Relaxed structures: In4Ga2Se5S

Sheets with different numbers of (001) layers were taken from layered In4Ga2Se5S, stacked as in the bulk. Indices refer to the conventional cell of the ordered crystal (Cm). Each sheet stands free in vacuum, and its atoms and in-plane lattice relaxed.

A sheet of In4Ga2Se5S (Cm), 1 layer, relaxed in PBE+D3(BJ) (GPAW):
12
Lattice="10.3338 -0.0036 0 -0.7364 3.8347 0 0 0 18.3174" pbc="T T F"
Se 8.809 1.692 6.477
Se 2.315 0.445 6.644
Se 5.096 2.967 6.657
Ga 2.963 2.557 7.819
In 9.58 3.828 7.816
In 6.649 1.277 7.978
In 2.948 2.554 10.447
Ga 6.708 1.288 10.605
In 9.514 3.815 10.588
S 8.741 1.679 11.732
Se 5.262 2.998 11.72
Se 2.206 0.424 11.846

A sheet of In4Ga2Se5S (Cm), 2 layers, relaxed in PBE+D3(BJ) (GPAW):
24
Lattice="10.3418 -0.0034 0 -0.7368 3.8371 0 0 0 26.4733" pbc="T T F"
Se 8.817 1.693 6.48
Se 2.309 0.443 6.634
Se 5.105 2.97 6.647
Ga 2.967 2.559 7.798
In 9.585 3.83 7.82
In 6.652 1.277 7.974
In 2.955 2.557 10.421
Ga 6.708 1.288 10.602
In 9.514 3.816 10.593
S 8.74 1.678 11.732
Se 5.258 2.999 11.708
Se 2.216 0.425 11.813
Se 0.644 2.113 14.661
Se 4.498 0.864 14.805
Se 7.283 3.388 14.823
In 2.167 0.416 15.98
Ga 5.148 2.978 15.977
In 8.822 1.694 16.15
In 5.129 2.974 18.606
In 2.096 0.402 18.751
Ga 8.885 1.706 18.774
S 0.583 2.101 19.891
Se 7.44 3.418 19.888
Se 4.387 0.842 20.005
